Relaxed structures: Cd2HgTe3

In Cd2HgTe3, every Cd atom was replaced by Mg, Mn, Zn or Pb. Each began in the structure of Cd2HgTe3, and the atoms and the lattice relaxed within its symmetry.

Cd2HgTe3 (Imm2), relaxed in PBE (VASP):
{"group": "Imm2", "cell": {"a": 4.695, "b": 14.073, "c": 6.632}, "sites": [["Cd", "4d", 0, 0.3331, 0.9998], ["Hg", "2a", 0, 0, 0.9998], ["Te", "2b", 0, 0.5, 0.2484], ["Te", "4d", 0, 0.1671, 0.2511]]}

Pb2HgTe3 (Imm2), held on the lattice of Cd2HgTe3, relaxed in PBE (VASP):
{"group": "Imm2", "cell": {"a": 4.697, "b": 14.076, "c": 6.628}, "sites": [["Hg", "2a", 0, 0, 0.0631], ["Pb", "4d", 0, 0.3036, 0.9845], ["Te", "2b", 0, 0.5, 0.7821], ["Te", "4d", 0, 0.124, 0.7179]]}
